Relaxed structures: Mn2Pt6Ni

Films of Mn2Pt6Ni with (001) faces were cut to different thicknesses. Each has the bulk's composition, and bare surfaces. Indices refer to the conventional cell of the ordered crystal (Fmmm). On the tetragonal axes of the simpler crystal in which Mn and Ni aren't told apart, (001) is of the type {110}. The in-plane lattice was held at the bulk's, and all atoms relaxed.

The (001) surface of Mn2Pt6Ni (Fmmm), 5.8 Å film, spin-polarized, not the ground state, relaxed in PBEsol:
9
Lattice="3.8622 0 0 -1.9311 5.6356 0 0 0 16.8778" pbc="T T F"
Mn 0 0 6.466
Pt 1.931 1.827 6.587
Pt 0 3.809 6.587
Ni 1.931 0 8.439
Pt 0 1.738 8.439
Pt 1.931 3.897 8.439
Pt 1.931 1.827 10.291
Pt 0 3.809 10.291
Mn 0 0 10.412

The (001) surface of Mn2Pt6Ni (Fmmm), 5.8 Å film, spin-polarized, not the ground state, relaxed in r2SCAN:
9
Lattice="3.8867 0 0 -1.9433 5.7554 0 0 0 16.8778" pbc="T T F"
Mn 0 0 6.38
Pt 1.943 1.894 6.603
Pt 0 3.861 6.603
Ni 1.943 0 8.439
Pt 0 1.726 8.439
Pt 1.943 4.029 8.439
Pt 1.943 1.894 10.274
Pt 0 3.861 10.274
Mn 0 0 10.497

The (001) surface of Mn2Pt6Ni (Fmmm), 11.6 Å film, spin-polarized, not the ground state, relaxed in r2SCAN:
18
Lattice="3.8867 0 0 -1.9433 5.7554 0 0 0 22.6673" pbc="T T F"
Mn 0 0 6.411
Pt 1.943 1.868 6.542
Pt 0 3.888 6.542
Ni 1.943 0 8.408
Pt 0 1.816 8.414
Pt 1.943 3.94 8.414
Mn 0 0 10.296
Pt 1.943 1.828 10.36
Pt 0 3.927 10.36
Pt 0 1.828 12.307
Pt 1.943 3.927 12.307
Mn 1.943 0 12.371
Ni 0 0 14.26
Pt 1.943 1.816 14.253
Pt 0 3.94 14.253
Pt 0 1.868 16.125
Pt 1.943 3.888 16.125
Mn 1.943 0 16.256

The (001) surface of Mn2Pt6Ni (Fmmm), 17.4 Å film, spin-polarized, not the ground state, relaxed in PBEsol:
27
Lattice="3.8622 0 0 -1.9311 5.6356 0 0 0 28.4569" pbc="T T F"
Mn 0 0 6.514
Pt 1.931 1.819 6.574
Pt 0 3.817 6.574
Ni 1.931 0 8.437
Pt 0 1.786 8.457
Pt 1.931 3.85 8.457
Mn 0 0 10.29
Pt 1.931 1.763 10.377
Pt 0 3.872 10.377
Pt 0 1.767 12.283
Pt 1.931 3.869 12.283
Mn 1.931 0 12.392
Ni 0 0 14.228
Pt 1.931 1.815 14.228
Pt 0 3.82 14.228
Mn 1.931 0 16.065
Pt 0 1.767 16.174
Pt 1.931 3.869 16.174
Pt 1.931 1.763 18.08
Pt 0 3.872 18.08
Mn 0 0 18.167
Ni 1.931 0 20.02
Pt 0 1.786 20
Pt 1.931 3.85 20
Mn 0 0 21.942
Pt 1.931 1.819 21.882
Pt 0 3.817 21.882

The (001) surface of Mn2Pt6Ni (Fmmm), 17.4 Å film, spin-polarized, not the ground state, relaxed in r2SCAN:
27
Lattice="3.8867 0 0 -1.9433 5.7554 0 0 0 28.4569" pbc="T T F"
Mn 0 0 6.386
Pt 1.943 1.868 6.518
Pt 0 3.888 6.518
Ni 1.943 0 8.377
Pt 0 1.812 8.39
Pt 1.943 3.943 8.39
Mn 0 0 10.274
Pt 1.943 1.823 10.327
Pt 0 3.933 10.327
Pt 0 1.832 12.273
Pt 1.943 3.923 12.273
Mn 1.943 0 12.365
Ni 0 0 14.228
Pt 1.943 1.858 14.228
Pt 0 3.898 14.228
Mn 1.943 0 16.092
Pt 0 1.832 16.184
Pt 1.943 3.923 16.184
Pt 1.943 1.823 18.13
Pt 0 3.933 18.13
Mn 0 0 18.183
Ni 1.943 0 20.08
Pt 0 1.812 20.067
Pt 1.943 3.943 20.067
Pt 1.943 1.868 21.939
Pt 0 3.888 21.939
Mn 0 0 22.071
